WFe5Al4 (P4/mmm)

The starting structure is a calculated one from the Alexandria database (agm006051100).

How was it computed?
Structure relaxed by PBEsol in a DFT program. Relaxed separately: the machine-learned potential PET-OMat-S and r2SCAN.

Computing times, on virtual CPUs of a shared AMD EPYC server
Method | k-points | One run
PBEsol | 11×11×2 | 49 s on 1 CPU
r2SCAN | 11×11×2 | 54 s on 1 CPU
PET-OMat-S | n/a | under 1 s on 1 CPU
PBEsol+DMFT (w2dynamics) | 12×12×2 | not given
One run is the wall time to compute the 10-atom cell from scratch, at fixed geometry with those k-points, plus any analysis of its bands, orbitals and charges, which differs between methods. DMFT's k-points and times are for primitive cells, which can have fewer atoms, and one run covers its bands and all the iterations of its loop.

The density of states is a broadened average over interpolated bands, and can be 20% or more from the value at the Fermi level itself. Bulk WFe5Al4 was computed with parallel spins. At its relaxed geometry under PBEsol, one antiparallel start ends within 15 meV per magnetic atom, so the true order is left open.

Where are the atoms?
Tetragonal, P4/mmm (No. 123), with a = 2.876 Å, c = 14.266 Å
Al 2g (0, 0, 0.2076), 2g (0, 0, 0.4012)
Fe 1d (1/2, 1/2, 1/2), 2h (1/2, 1/2, 0.1017), 2h (1/2, 1/2, 0.3032)
W 1a (0, 0, 0)

What does the calculation predict?
Property | PBEsol | PET-OMat-S | r2SCAN
Formation energy (eV/atom) | −0.302 | −0.271 | n/a
Spin moment per atom (μB) | 0.14 | n/a | 0.99
Volume per atom (Å³) | 11.80 | 12.18 | n/a
Bulk modulus (GPa) | 204 | 180 | n/a
Density of states at E_F (states/eV per atom) | 0.94 | n/a | 0.82
Shear modulus (GPa) | 104 | 93 | n/a
Debye temperature from elasticity (K) | 524 | 500 | n/a
Highest phonon at Γ (cm⁻¹) | 358 | 345 | n/a

It has no band gap in PBEsol, and the states at the Fermi level are mainly Fe d. The force field EAM disagrees on the shear modulus, giving 39 GPa. The hybrid HSE06 in a DFT program has no result, as its electronic state failed the program's own checks. Dynamical mean-field theory (PBEsol+DMFT in w2dynamics; U = 6.6 eV and J = 0.82 eV on Fe d) describes the paramagnet at 600 K. Such results depend on U and J. The paramagnet is a Fermi liquid. It has a mass enhancement of 1.6 and unscreened d moments of up to 0.7 μB.

What is known of its stability?
At 0 K, PBEsol finds no imaginary vibration at the zone centre, though r2SCAN finds it unstable against strain.